Relaxed structures: GeSb4Te7

In GeSb4Te7, every Sb atom was replaced by Sc or Bi. Each began in the structure of GeSb4Te7, and the atoms and the lattice relaxed within its symmetry.

GeBi4Te7 (P-3m1), relaxed in rev-vdW-DF2 (VASP):
{"group": "P-3m1", "cell": {"a": 4.389, "c": 23.986}, "sites": [["Bi", "2d", "1/3", "2/3", 0.0856], ["Bi", "2d", "1/3", "2/3", 0.3447], ["Ge", "1b", 0, 0, 0.5], ["Te", "1a", 0, 0, 0], ["Te", "2c", 0, 0, 0.2716], ["Te", "2d", "1/3", "2/3", 0.5688], ["Te", "2d", "1/3", "2/3", 0.8412]]}
